Relaxed structures: AgInAsCl

In AgInAsCl, one In atom in 8 was replaced by Zn or Hg. All runs used one cell of 32 atoms, in which the atoms and the lattice relaxed.

AgInAsCl (I212121), relaxed in PBEsol (VASP):
{"group": "I2_12_12_1", "cell": {"a": 6.171, "b": 6.563, "c": 10.731}, "sites": [["Ag", "4c", 0, 0.25, 0.6292], ["As", "4a", 0.2251, 0.5, 0.75], ["Cl", "4b", 0.25, 0.0415, 0], ["In", "4c", 0, 0.25, 0.1587]]}

AgInAsCl (I212121), relaxed in PBE+D3(BJ) (CP2K):
{"group": "I2_12_12_1", "cell": {"a": 6.192, "b": 6.702, "c": 10.658}, "sites": [["Ag", "4c", 0, 0.25, 0.6188], ["As", "4a", 0.2208, 0.5, 0.75], ["Cl", "4b", 0.25, 0.0472, 0], ["In", "4c", 0, 0.25, 0.1633]]}

Zn substituting for In in AgInAsCl (I212121), 1 in 8, relaxed in PBEsol (VASP):
32
Lattice="6.5517 -6.117 0 -6.3945 -5.9498 0 -0.0786 6.0334 -10.9244" pbc="T T T"
In 0.142 -4.49 -9.974
In -0.103 1.473 -9.974
Ag 3.194 -1.551 -9.551
Ag -3.155 -1.466 -9.551
Cl 1.447 -6.068 -8.201
Cl -1.285 -2.992 -8.224
Cl 1.324 -0.024 -8.224
Cl -1.408 3.052 -8.201
Ag 3.295 -4.567 -6.815
Ag -3.178 -4.483 -6.81
In 0.098 -7.542 -6.445
In 0.02 -1.508 -6.433
As -1.498 -5.797 -5.473
As -4.857 -3.169 -5.473
As 1.663 -3.207 -5.463
As -1.624 0.19 -5.463
In -3.227 -1.505 -4.419
In 3.266 -1.511 -4.419
Ag 0.038 -4.441 -3.992
Ag 0.001 1.424 -3.992
Cl 1.976 -6.038 -2.749
Cl -4.47 -5.948 -2.712
Cl 4.615 -3.096 -2.749
Cl -1.885 -3.019 -2.712
Ag 0.02 -1.508 -1.362
Zn -3.178 -4.483 -1.171
Ag 0.098 -7.542 -0.986
In 3.295 -4.567 -1.01
As 1.914 -9.008 -0.187
As -1.717 -6.076 -0.187
As 4.931 -6.268 -0.011
As 1.66 -2.866 -0.011

Zn substituting for In in AgInAsCl (I212121), 1 in 8, relaxed in PBE+D3(BJ) (CP2K):
32
Lattice="6.7281 -6.1607 0 -6.5342 -5.9575 0 -0.097 6.0591 -10.7807" pbc="T T T"
In 0.144 -4.535 -9.878
In -0.095 1.505 -9.878
Ag 3.282 -1.596 -9.364
Ag -3.233 -1.434 -9.364
Cl 1.473 -6.119 -8.099
Cl -1.288 -3.002 -8.136
Cl 1.337 -0.027 -8.136
Cl -1.425 3.09 -8.099
Ag 3.388 -4.595 -6.77
Ag -3.243 -4.494 -6.721
In 0.121 -7.574 -6.301
In 0.024 -1.515 -6.328
As -1.448 -5.751 -5.358
As -5.037 -3.236 -5.358
As 1.712 -3.219 -5.373
As -1.664 0.19 -5.373
In -3.327 -1.543 -4.436
In 3.376 -1.486 -4.436
Ag 0.094 -4.396 -3.738
Ag -0.046 1.366 -3.738
Cl 2.073 -6.094 -2.719
Cl -4.482 -5.967 -2.679
Cl 4.704 -3.096 -2.719
Cl -2.003 -3.02 -2.679
Ag 0.024 -1.515 -1.522
Ag 0.121 -7.574 -1.173
Zn -3.243 -4.494 -1.077
In 3.388 -4.595 -0.954
As 1.947 -9.041 -0.202
As -1.705 -6.107 -0.202
As 5.071 -6.344 -0.059
As 1.705 -2.847 -0.059

Hg substituting for In in AgInAsCl (I212121), 1 in 8, relaxed in PBEsol (VASP):
32
Lattice="6.3769 -5.9661 0 -6.5534 -6.1543 0 0.0882 6.0602 -11.0947" pbc="T T T"
As 1.529 -2.734 -10.974
As -1.573 -0.296 -10.974
In -0.126 -4.474 -10.056
In 0.081 1.444 -10.056
Ag -3.189 -1.792 -9.746
Ag 3.145 -1.238 -9.746
Cl 1.229 -6.074 -8.382
Cl -1.273 3.044 -8.382
Cl -1.427 -3.119 -8.19
Cl 1.383 0.089 -8.19
Ag 3.166 -4.498 -7.259
Ag -3.299 -4.592 -6.81
In -0.11 -7.575 -6.593
In -0.022 -1.515 -6.469
As 1.689 -3.21 -5.662
As -1.733 0.18 -5.662
As -1.682 -5.922 -5.431
As -4.915 -3.263 -5.431
In -3.228 -1.564 -4.518
In 3.184 -1.466 -4.518
Ag -0.046 -4.382 -4.286
Ag 0.002 1.352 -4.286
Cl -1.799 -2.916 -2.856
Cl 1.755 -0.114 -2.856
Cl 1.794 -6.03 -2.757
Cl 4.539 -2.966 -2.757
Ag -0.11 -7.575 -1.462
Ag -0.022 -1.515 -1.51
In 3.166 -4.498 -1.019
Hg -3.299 -4.592 -0.672
As 4.822 -6.152 -0.003
As 1.511 -2.844 -0.003

Hg substituting for In in AgInAsCl (I212121), 1 in 8, relaxed in PBE+D3(BJ) (CP2K):
32
Lattice="6.5415 -5.9718 0 -6.7201 -6.1576 0 0.0893 6.0647 -10.9626" pbc="T T T"
As 1.589 -2.706 -10.826
As -1.634 -0.327 -10.826
In -0.11 -4.482 -10.004
In 0.066 1.45 -10.004
Ag -3.323 -1.789 -9.496
Ag 3.279 -1.243 -9.496
Cl 1.219 -6.097 -8.279
Cl -1.263 3.065 -8.279
Cl -1.398 -3.133 -8.089
Cl 1.354 0.101 -8.089
Ag 3.248 -4.502 -7.305
Ag -3.382 -4.595 -6.835
In -0.112 -7.581 -6.444
In -0.022 -1.516 -6.365
As 1.748 -3.219 -5.615
As -1.792 0.187 -5.615
As -1.71 -5.873 -5.358
As -5.055 -3.317 -5.358
In -3.331 -1.585 -4.516
In 3.286 -1.447 -4.516
Ag 0.028 -4.399 -4.114
Ag -0.072 1.366 -4.114
Cl -4.845 -6.231 -2.821
Cl -1.92 -2.959 -2.821
Cl 1.88 -6.035 -2.716
Cl 4.617 -2.969 -2.716
Ag -0.022 -1.516 -1.627
Ag -0.112 -7.581 -1.512
In 3.248 -4.502 -0.952
Hg -3.382 -4.595 -0.646
As 4.952 -6.186 -0.025
As 1.545 -2.818 -0.025
